Relaxed structures: K2SnSeTe

In K2SnSeTe, one Se atom in 6 was replaced by P or As. All runs used one cell of 30 atoms, in which the atoms and the lattice relaxed.

P substituting for Se in K2SnSeTe (P-1), 1 in 6, spin-polarized, relaxed in r2SCAN:
30
Lattice="9.2008 -4.4241 0.0193 -2.0527 4.4208 9.6065 -9.1952 -8.837 -0.0186" pbc="T T T"
K -2.942 -7.709 1.038
K -2.947 -3.334 1.018
K 6.247 -3.323 1.013
Te -6.412 -7.742 1.824
Te 2.792 -7.731 1.829
Te 2.818 -3.315 1.853
Se -2.75 -9.972 3.362
P -2.706 -5.517 3.369
Se -2.778 -1.084 3.363
Sn 3.862 -5.551 3.626
Sn -5.079 -5.515 3.551
Sn 3.883 -1.089 3.627
K 0.539 -9.936 3.76
K 0.418 -5.533 3.775
K 0.435 -1.112 3.781
K -2.504 -7.715 5.784
K -2.51 -3.34 5.8
K -2.509 1.112 5.832
Sn -5.942 -7.675 5.967
Sn -5.947 -3.369 5.966
Sn 3.262 -3.319 5.993
Se 0.691 1.11 6.249
Se 0.698 -7.744 6.257
Se 0.704 -3.315 6.259
Te -4.885 -1.124 7.749
Te -4.908 -5.519 7.823
Te 4.311 -1.088 7.777
K -8.338 -5.52 8.614
K 0.902 -5.534 8.625
K 0.888 -1.103 8.62

P substituting for Se in K2SnSeTe (P-1), 1 in 6, spin-polarized, relaxed in PBEsol:
30
Lattice="9.1771 -4.3591 0.0541 -2.0122 4.3528 9.4751 -9.1661 -8.6958 -0.0534" pbc="T T T"
K -2.946 -7.582 1.025
K -2.955 -3.283 1.004
K 6.209 -3.274 1.027
Te -6.377 -7.622 1.791
Te 2.797 -7.614 1.831
Te 2.822 -3.263 1.854
Se -2.709 -9.818 3.317
P -2.675 -5.427 3.324
Se -2.743 -1.062 3.319
Sn -5.057 -5.429 3.524
Sn 3.873 -5.469 3.618
Sn 3.896 -1.073 3.622
K 0.557 -9.784 3.708
K 0.425 -5.449 3.708
K 0.452 -1.095 3.722
K -2.474 -7.59 5.71
K -2.481 -3.288 5.726
Sn -5.905 -7.544 5.836
Sn -5.914 -3.318 5.834
K -2.482 1.097 5.764
Sn 3.273 -3.269 5.906
Se 0.708 -7.621 6.169
Se 0.714 -3.268 6.17
Se 0.699 1.09 6.163
Te -4.841 -1.101 7.616
Te -4.863 -5.428 7.689
Te 4.327 -1.077 7.677
K 0.964 -5.45 8.514
K -8.256 -5.43 8.465
K 0.945 -1.09 8.507

As substituting for Se in K2SnSeTe (P-1), 1 in 6, spin-polarized, relaxed in r2SCAN:
30
Lattice="9.2302 -4.4353 0.0371 -2.0414 4.4316 9.6116 -9.225 -8.8599 -0.0358" pbc="T T T"
K -2.968 -7.766 0.998
K -2.956 -3.305 0.973
K 6.269 -3.326 1.024
Te -6.437 -7.755 1.816
Te 2.816 -7.759 1.841
Te 2.844 -3.328 1.86
Se -2.767 -9.998 3.362
As -2.654 -5.528 3.353
Se -2.77 -1.079 3.357
Sn -5.126 -5.525 3.504
Sn 3.903 -5.557 3.645
Sn 3.896 -1.1 3.643
K 0.521 -9.956 3.775
K 0.488 -5.55 3.815
K 0.446 -1.126 3.793
K -2.508 -7.763 5.819
K -2.507 -3.314 5.833
K -2.513 1.116 5.829
Sn -5.965 -7.694 5.948
Sn -5.958 -3.386 5.959
Sn 3.284 -3.324 6.012
Se 0.713 -7.772 6.278
Se 0.724 -3.321 6.281
Se 0.694 1.111 6.257
Te -4.895 -1.128 7.743
Te -4.921 -5.544 7.808
Te 4.324 -1.082 7.785
K 0.925 -5.551 8.637
K -8.347 -5.543 8.61
K 0.906 -1.099 8.633

As substituting for Se in K2SnSeTe (P-1), 1 in 6, spin-polarized, relaxed in PBEsol:
30
Lattice="9.2097 -4.3657 0.0749 -1.9984 4.3589 9.4823 -9.1974 -8.7061 -0.0745" pbc="T T T"
K -2.974 -7.626 0.982
K -2.969 -3.251 0.958
K 6.236 -3.276 1.042
Te -6.402 -7.633 1.781
Te 2.819 -7.622 1.843
Te 2.853 -3.271 1.865
Se -2.722 -9.829 3.314
As -2.624 -5.434 3.31
Se -2.736 -1.062 3.314
Sn -5.101 -5.433 3.499
Sn 3.915 -5.473 3.637
Sn 3.914 -1.079 3.637
K 0.547 -9.786 3.717
K 0.497 -5.456 3.744
K 0.464 -1.108 3.733
K -2.474 -7.631 5.749
Sn -5.929 -7.55 5.811
Sn -5.926 -3.329 5.824
K -2.475 -3.26 5.765
K -2.484 1.099 5.758
Sn 3.297 -3.27 5.925
Se 0.727 -7.635 6.191
Se 0.738 -3.269 6.193
Se 0.704 1.091 6.169
Te -4.849 -1.103 7.609
Te -4.876 -5.445 7.672
Te 4.345 -1.069 7.687
K 0.992 -5.458 8.532
K -8.266 -5.444 8.458
K 0.965 -1.082 8.521
